Orthorhombic KCdMn2F7 from first principles

The starting structure is that of NaCdZn2F7 (Imma), with Zn replaced by Mn, and Na replaced by K.

VASP relaxed the atoms and the lattice in PBE+U, with PBE PAW potentials (F, K_sv, Mn_pv, Cd), a 520 eV cutoff, Gaussian smearing of 0.05 eV, U = 3.9 eV on Mn d and 4×4×4 k-points along the computed cell's own vectors. r2SCAN was run once at that geometry, with no U, from the same starting spins. The spins are collinear and spin–orbit coupling is left out, so no moment has an orbital part. An atom's moment is the part within a sphere round it, so the atoms' moments needn't add up to the cell's. In a test, such moments on V to Ni lay typically 0.2 to 0.4 μB from measured ordered moments. In a test, a search of spin orders like the one below ended with antiparallel spins for three in four known antiferromagnets, and with parallel ones for seven in eight ferromagnets.

Computing times, on virtual CPUs of a shared Intel Xeon server
Method | k-points | Work | Runs | Total CPU time
PBE+U (VASP) | 4×4×4 | 1 cell of 22 atoms, relaxed | 6 | 8 h
r2SCAN (VASP) | 4×4×4 | 1 cell of 22 atoms, fixed geometry | 1 | 5.7 h
A total includes any relaxation, mostly from another method's geometry, and further runs for band edges, spin states, other properties or references, whose cells and meshes can differ.

The PBE+U formation energy is against the pure elements, each relaxed by the same method but with no U on Mn. It includes the fitted corrections of Wang et al. (2021) that the Materials Project uses: −0.462 eV for each F and −1.668 eV for each Mn. In a test on known compounds, such values lay typically 0.05 eV per atom from measured enthalpies, and over 0.18 in one case of ten. It doesn't show whether the crystal is stable against other compounds.

The crystal is orthorhombic (Imma). Its 22-atom cell in fractional coordinates:
a, b, c = 7.795, 7.795, 7.795 Å; α, β, γ = 122.06°, 119.43°, 88.73°
F 0.8345 0.6066 0.6768
F 0.4298 0.1577 0.8232
F 0.8199 0.5699 0.25
F 0.4257 0.1757 0.25
F 0.8345 0.1577 0.228
F 0.4298 0.6066 0.272
F 0.1655 0.3934 0.3232
F 0.5702 0.8423 0.1768
F 0.1801 0.4301 0.75
F 0.5743 0.8243 0.75
F 0.1655 0.8423 0.772
F 0.5702 0.3934 0.728
F 0.1611 0.9111 0.25
F 0.8389 0.0889 0.75
K 0 0 0.5
K 0 0.5 0
Mn 0.5 0.5 0.5
Mn 0.5 0 0
Mn 0.5 0.5 0
Mn 0 0.5 0.5
Cd 0 0 0
Cd 0.5 0 0.5

Spin moments in μB, in the same order of atoms:
PBE+U: 0.00 0.00 0.00 0.00 −0.03 0.03 0.00 0.00 0.00 0.00 −0.03 0.03 0.00 0.00 0.00 0.00 4.67 −4.67 4.67 −4.67 0.00 0.00
r2SCAN: 0.00 0.00 0.00 0.00 −0.05 0.05 0.00 0.00 0.00 0.00 −0.05 0.05 0.00 0.00 0.00 0.00 4.61 −4.61 4.61 −4.61 0.00 0.00

Net spin moment of the 22-atom cell: PBE+U gives 0.00 μB, r2SCAN gives 0.00 μB
Formation energy: PBE+U gives −2.847 eV/atom
Volume: PBE+U gives 15.04 Å³ per atom

In PBE+U the state given has antiparallel spins that cancel, and a gap at the computed k-points. Its spins started with sizes of 5 μB on Mn. The crystal was first relaxed from a start with parallel spins, and two other patterns of signs were then tried at that geometry. The lower lay 10 meV per atom of Mn below the first state, so it was relaxed in its turn and is the one given. The first had parallel spins, with a net moment of 20.00 μB for this cell. So small a difference leaves the true order open. The relaxation kept the symmetry of the atoms and their starting spins. Any distortions of under 0.02 Å were then averaged out.